Relaxed structures: GeBiSbTe4

In a sheet of GeBiSbTe4, every Te atom was replaced by S or Se. Each began in the structure of GeBiSbTe4, and the atoms and the in-plane lattice relaxed within its symmetry.

A sheet of GeBiSbS4, relaxed in PBEsol (VASP):
7
Lattice="3.8511 0 0 -1.9256 3.3352 0 0 0 22.8948" pbc="T T F"
S 0 0 6.514
Sb 0 2.223 7.945
S 1.926 1.112 9.746
Bi 0 0 11.655
S 0 2.223 13.229
Ge 1.926 1.112 15.258
S 0 0 16.391
